Relaxed structures: HfZr3Pd2

In HfZr3Pd2, a fraction x of the Hf atoms was replaced by Ti. Every composition used one cell of 12 atoms with 2 of these sites, and the atoms and the lattice relaxed.

HfZr3Pd2 (P4mm), relaxed in TM (VASP):
{"group": "P4mm", "cell": {"a": 3.305, "c": 10.733}, "sites": [["Hf", "1b", 0.5, 0.5, 0.0001], ["Pd", "1a", 0, 0, 0.1506], ["Pd", "1b", 0.5, 0.5, 0.6564], ["Zr", "1a", 0, 0, 0.4999], ["Zr", "1a", 0, 0, 0.8157], ["Zr", "1b", 0.5, 0.5, 0.3111]]}

HfTiZr6Pd4 (I4mm), relaxed in r2SCAN+SOC (our DFT code):
{"group": "I4mm", "cell": {"a": 4.658, "c": 21.497}, "sites": [["Hf", "2a", 0, 0, 0.5015], ["Pd", "2a", 0, 0, 0.3305], ["Pd", "2a", 0, 0, 0.8291], ["Pd", "4b", 0, 0.5, 0.0729], ["Ti", "2a", 0, 0, 0.9982], ["Zr", "2a", 0, 0, 0.1534], ["Zr", "2a", 0, 0, 0.6551], ["Zr", "4b", 0, 0.5, 0.25], ["Zr", "4b", 0, 0.5, 0.4102]]}

HfTiZr6Pd4 (I4mm), relaxed in TM (VASP):
{"group": "I4mm", "cell": {"a": 4.644, "c": 21.343}, "sites": [["Hf", "2a", 0, 0, 0.5013], ["Pd", "2a", 0, 0, 0.3305], ["Pd", "2a", 0, 0, 0.8293], ["Pd", "4b", 0, 0.5, 0.0729], ["Ti", "2a", 0, 0, 0.9984], ["Zr", "2a", 0, 0, 0.1534], ["Zr", "2a", 0, 0, 0.6549], ["Zr", "4b", 0, 0.5, 0.25], ["Zr", "4b", 0, 0.5, 0.4101]]}

TiZr3Pd2 (P4mm), relaxed in r2SCAN+SOC (our DFT code):
{"group": "P4mm", "cell": {"a": 3.268, "c": 10.678}, "sites": [["Pd", "1a", 0, 0, 0.1393], ["Pd", "1b", 0.5, 0.5, 0.6637], ["Ti", "1b", 0.5, 0.5, 0.9998], ["Zr", "1a", 0, 0, 0.5002], ["Zr", "1a", 0, 0, 0.8259], ["Zr", "1b", 0.5, 0.5, 0.3049]]}

TiZr3Pd2 (P4mm), relaxed in TM (VASP):
{"group": "P4mm", "cell": {"a": 3.261, "c": 10.602}, "sites": [["Pd", "1a", 0, 0, 0.1399], ["Pd", "1b", 0.5, 0.5, 0.6636], ["Ti", "1b", 0.5, 0.5, 0.9996], ["Zr", "1a", 0, 0, 0.5003], ["Zr", "1a", 0, 0, 0.8255], ["Zr", "1b", 0.5, 0.5, 0.3051]]}

TiZr3Pd2 (P4mm), relaxed in HSE06 (our DFT code):
{"group": "P4mm", "cell": {"a": 3.254, "c": 10.739}, "sites": [["Pd", "1a", 0, 0, 0.14], ["Pd", "1b", 0.5, 0.5, 0.6632], ["Ti", "1b", 0.5, 0.5, 0.999], ["Zr", "1a", 0, 0, 0.4993], ["Zr", "1a", 0, 0, 0.8265], ["Zr", "1b", 0.5, 0.5, 0.3059]]}
